Relaxed structures: Y4AsO4Cl

The amount of N in Y4AsO4Cl was varied, by putting it in place of one O atom (site 1 of 2) in cells of 20 and 10 atoms. In each cell the atoms and the lattice relaxed.

Y4AsO4Cl (P2/m), relaxed in LDA (CP2K):
{"group": "P2/m", "cell": {"a": 6.492, "b": 3.767, "c": 6.642, "beta": 90.77}, "sites": [["As", "1e", 0.5, 0.5, 0], ["Cl", "1a", 0, 0, 0], ["O", "2m", 0.3277, 0, 0.6164], ["O", "2n", 0.1575, 0.5, 0.3604], ["Y", "2m", 0.3411, 0, 0.2761], ["Y", "2n", 0.1764, 0.5, 0.6973]]}

N substituting for O (site 1 of 2) in Y4AsO4Cl (P2/m), 12.5% N, spin-polarized, relaxed in r2SCAN (VASP):
20
Lattice="6.6778 3.7436 0.0807 -6.6778 3.7436 -0.0807 0.0813 -3.7436 6.9655" pbc="T T T"
As 3.342 1.872 0.046
Cl 0.009 0.023 0.056
Cl 0.009 3.721 0.056
Y -2.212 3.743 1.972
Y 4.465 3.744 2.052
Y 1.206 5.615 2.113
Y 1.191 1.872 2.202
O -1.055 1.872 2.515
O 5.676 1.872 2.598
O 2.28 -0.043 2.666
O 2.28 3.787 2.666
O -2.165 -0.023 4.263
O -5.608 1.872 4.348
O -2.165 3.767 4.263
N 1.091 1.872 4.437
Y -1.12 -1.872 4.825
Y -1.105 1.872 4.822
Y -4.413 -0.028 4.893
Y 2.264 0.028 4.974
As -3.237 -1.872 6.923

N substituting for O (site 1 of 2) in Y4AsO4Cl (P2/m), 12.5% N, spin-polarized, relaxed in PBE (VASP):
20
Lattice="6.6978 3.7597 0.0844 -6.6978 3.7597 -0.0844 0.085 -3.7597 7.0038" pbc="T T T"
As 3.353 1.88 0.047
Cl 0.012 0.02 0.059
Cl 0.012 3.739 0.059
Y -2.218 3.76 1.98
Y 4.48 3.76 2.064
Y 1.214 5.64 2.132
Y 1.199 1.88 2.224
O -1.056 1.88 2.528
O 5.692 1.88 2.612
O 2.288 -0.043 2.682
O 2.288 3.802 2.682
O -2.17 -0.023 4.285
O -2.17 3.783 4.285
O -5.625 1.88 4.371
N 1.097 1.88 4.463
Y -1.126 -1.88 4.841
Y -1.108 1.88 4.839
Y -4.426 -0.03 4.918
Y 2.271 0.03 5.003
As -3.244 -1.88 6.959

N substituting for O (site 1 of 2) in Y4AsO4Cl (P2/m), 12.5% N, spin-polarized, relaxed in LDA (CP2K):
20
Lattice="6.5641 3.6774 0.0759 -6.5641 3.6774 -0.0759 0.0768 -3.6774 6.8094" pbc="T T T"
Cl 0.007 0.022 0.046
As 3.282 1.839 0.045
Cl 0.007 3.655 0.046
Y -2.176 3.677 1.924
Y 4.388 3.677 1.999
Y 1.167 1.839 2.139
Y 1.181 5.516 2.056
O -1.037 1.839 2.461
O 5.575 1.839 2.537
O 2.24 -0.04 2.601
O 2.24 3.717 2.601
O -2.134 -0.021 4.175
O -2.134 3.699 4.175
O -5.509 1.839 4.251
N 1.074 1.839 4.34
Y -1.098 -1.839 4.728
Y -1.085 1.839 4.729
Y -4.338 -0.024 4.792
Y 2.227 0.024 4.868
As -3.187 -1.839 6.77

N substituting for O (site 1 of 2) in Y4AsO4Cl (P2/m), 25% N, spin-polarized, relaxed in r2SCAN (VASP):
10
Lattice="0 3.7489 0 6.6736 0 0.0605 -0.0588 0 -7.0792" pbc="T T T"
As 3.283 1.874 -7.048
Cl 6.605 0 -6.913
Y 4.407 0 -4.959
Y 1.118 1.874 -4.842
O 5.544 1.874 -4.455
O 2.236 0 -4.419
O 4.449 0 -2.678
N 1.018 1.874 -2.597
Y 2.179 0 -2.1
Y 5.513 1.874 -2.133

N substituting for O (site 1 of 2) in Y4AsO4Cl (P2/m), 25% N, spin-polarized, relaxed in PBE (VASP):
10
Lattice="0 3.7626 0 6.6945 0 0.0644 -0.0628 0 -7.1249" pbc="T T T"
As 3.29 1.881 -7.092
Cl 6.624 0 -6.951
Y 4.419 0 -4.988
Y 1.122 1.881 -4.862
O 5.559 1.881 -4.481
O 2.241 0 -4.444
O 4.461 0 -2.694
N 1.02 1.881 -2.614
Y 5.527 1.881 -2.155
Y 2.181 0 -2.115

N substituting for O (site 1 of 2) in Y4AsO4Cl (P2/m), 25% N, spin-polarized, relaxed in LDA (CP2K):
10
Lattice="0 3.6639 0 6.5896 0 0.0816 -0.082 0 -6.9073" pbc="T T T"
As 3.216 1.832 -6.86
Cl 6.499 0 -6.74
Y 4.345 0 -4.823
Y 1.087 1.832 -4.742
O 2.2 0 -4.313
O 5.471 1.832 -4.323
O 4.369 0 -2.589
N 0.993 1.832 -2.53
Y 2.134 0 -2.036
Y 5.437 1.832 -2.04
